Relaxed structures: SrAuSi3

One point defect at a time was put into strained SrAuSi3: Si vacancy (5-fold site); Si vacancy (4-fold site); N interstitial. The perfect cell has 25 atoms. Its lattice was held, and the atoms relaxed.

SrAuSi3 (I4mm), under +0.75% of biaxial strain in the (001) plane (on the ordered crystal's own axes), relaxed in r2SCAN+D3(BJ):
{"group": "I4mm", "cell": {"a": 4.413, "c": 9.86}, "sites": [["Au", "2a", 0, 0, 0.3666], ["Si", "2a", 0, 0, 0.6207], ["Si", "4b", 0, 0.5, 0.2445], ["Sr", "2a", 0, 0, 0.0013]]}

A neutral Si vacancy (5-fold site) in SrAuSi3 (I4mm), under +0.75% of biaxial strain in the (001) plane (on the ordered crystal's own axes), 25-atom cell, relaxed in PBEsol:
{"group": "I4", "cell": {"a": 9.867, "c": 9.83}, "sites": [["Au", "2a", 0, 0, 0.7432], ["Au", "8c", 0.0954, 0.7019, 0.2728], ["Si", "4b", 0, 0.5, 0.1475], ["Si", "8c", 0.0852, 0.1679, 0.1352], ["Si", "8c", 0.1017, 0.6967, 0.5265], ["Si", "8c", 0.1056, 0.2067, 0.6472], ["Sr", "2a", 0, 0, 0.4082], ["Sr", "8c", 0.1016, 0.7011, 0.8982]]}

A neutral Si vacancy (5-fold site) in SrAuSi3 (I4mm), under +0.75% of biaxial strain in the (001) plane (on the ordered crystal's own axes), 25-atom cell, relaxed in r2SCAN+D3(BJ):
{"group": "I4", "cell": {"a": 9.867, "c": 9.86}, "sites": [["Au", "2a", 0, 0, 0.7404], ["Au", "8c", 0.0951, 0.7022, 0.2734], ["Si", "4b", 0, 0.5, 0.1479], ["Si", "8c", 0.0831, 0.1641, 0.135], ["Si", "8c", 0.0977, 0.6972, 0.5268], ["Si", "8c", 0.1088, 0.2066, 0.6471], ["Sr", "2a", 0, 0, 0.4092], ["Sr", "8c", 0.101, 0.7023, 0.8977]]}

A neutral Si vacancy (4-fold site) in SrAuSi3 (I4mm), under +0.75% of biaxial strain in the (001) plane (on the ordered crystal's own axes), 25-atom cell, relaxed in PBEsol:
24
Lattice="2.2063 6.619 -4.9149 6.619 -2.2063 -4.9149 -6.619 2.2063 -4.9149" pbc="T T T"
Si 2.189 4.396 -12.362
Si 0.054 6.686 -12.329
Au 2.213 6.537 -11.097
Sr 0.017 0.024 -9.801
Sr -0.017 4.389 -9.801
Sr 4.413 4.413 -9.835
Si -2.291 2.203 -8.648
Si 2.291 2.21 -8.648
Si 6.613 2.226 -8.637
Si -2.206 6.619 -8.627
Si 2.212 6.6 -8.637
Si 2.167 0.073 -7.426
Si 4.398 2.209 -7.433
Si -2.167 4.34 -7.426
Si 2.152 4.346 -7.414
Si 0.017 6.636 -7.448
Au 4.398 0.011 -6.225
Au -4.398 4.401 -6.225
Au 4.413 4.413 -6.23
Au -0.007 4.495 -6.182
Sr -2.146 2.187 -4.945
Sr 2.146 2.225 -4.945
Si 2.221 -0.003 -2.518
Si 0 2.206 -2.515

A neutral Si vacancy (4-fold site) in SrAuSi3 (I4mm), under +0.75% of biaxial strain in the (001) plane (on the ordered crystal's own axes), 25-atom cell, relaxed in r2SCAN+D3(BJ):
24
Lattice="2.2063 6.619 -4.93 6.619 -2.2063 -4.93 -6.619 2.2063 -4.93" pbc="T T T"
Si 2.187 4.397 -12.401
Si 0.057 6.7 -12.368
Au 2.213 6.534 -11.122
Sr 4.413 4.413 -9.878
Sr 0.017 0.026 -9.834
Sr -0.017 4.387 -9.834
Si -2.307 2.203 -8.677
Si 2.307 2.21 -8.677
Si 6.616 2.229 -8.654
Si 2.209 6.597 -8.654
Si -2.206 6.619 -8.645
Si 4.395 2.212 -7.457
Si 0.02 6.635 -7.471
Si 2.166 0.091 -7.449
Si -2.166 4.322 -7.449
Si 2.149 4.331 -7.438
Au 4.4 0.013 -6.247
Au -4.4 4.399 -6.247
Au 4.413 4.413 -6.246
Au -0.007 4.497 -6.192
Sr -2.143 2.186 -4.964
Sr 2.143 2.227 -4.964
Si 2.224 -0.005 -2.527
Si 0 2.206 -2.525

A neutral N interstitial in SrAuSi3 (I4mm), under +0.75% of biaxial strain in the (001) plane (on the ordered crystal's own axes), 25-atom cell, relaxed in PBEsol:
26
Lattice="2.2063 6.619 -4.9149 6.619 -2.2063 -4.9149 -6.619 2.2063 -4.9149" pbc="T T T"
Si -0.065 6.6 -12.453
Si 2.188 4.4 -12.403
Au 2.11 6.618 -11.289
Sr 4.383 4.411 -9.874
Sr 0.015 4.46 -9.859
Si -2.004 2.211 -8.728
Si 2.185 2.231 -8.676
Si 6.599 2.181 -8.689
Si -2.231 6.617 -8.68
Si 2.185 -0.01 -7.472
Si 0.051 2.219 -7.463
Si 4.392 2.203 -7.454
Si -2.227 4.414 -7.486
Si 2.169 4.46 -7.464
Si -0.042 6.617 -7.444
Au 4.413 -0.003 -6.281
Au -0.031 4.407 -6.265
Au -4.428 4.432 -6.246
Au 4.395 4.399 -6.248
Sr 2.195 2.19 -4.97
Sr 2.223 6.603 -4.968
Sr -2.155 2.186 -4.881
Si 0.044 0.007 -3.861
N 1.795 -0.006 -3.889
Si -0.013 2.196 -2.544
Si 2.597 0.002 -2.395

A neutral N interstitial in SrAuSi3 (I4mm), under +0.75% of biaxial strain in the (001) plane (on the ordered crystal's own axes), 25-atom cell, relaxed in r2SCAN+D3(BJ):
26
Lattice="2.2063 6.619 -4.93 6.619 -2.2063 -4.93 -6.619 2.2063 -4.93" pbc="T T T"
Si -0.06 6.6 -12.492
Si 2.191 4.401 -12.441
Au 2.114 6.618 -11.324
Sr 4.381 4.413 -9.902
Sr 0.018 4.465 -9.895
Si -1.987 2.209 -8.748
Si 2.183 2.229 -8.7
Si 6.601 2.183 -8.711
Si -2.236 6.616 -8.705
Si 2.185 -0.013 -7.498
Si 0.057 2.217 -7.488
Si 4.393 2.204 -7.476
Si -2.227 4.412 -7.51
Si 2.164 4.45 -7.486
Si -0.063 6.618 -7.462
Au 4.411 -0.001 -6.297
Au -4.426 4.429 -6.267
Au -0.034 4.405 -6.284
Au 4.401 4.403 -6.27
Sr 2.196 2.189 -4.987
Sr 2.227 6.6 -4.997
Sr -2.155 2.185 -4.897
Si 0.037 0.008 -3.867
N 1.774 -0.004 -3.88
Si -0.017 2.209 -2.551
Si 2.616 0.002 -2.425
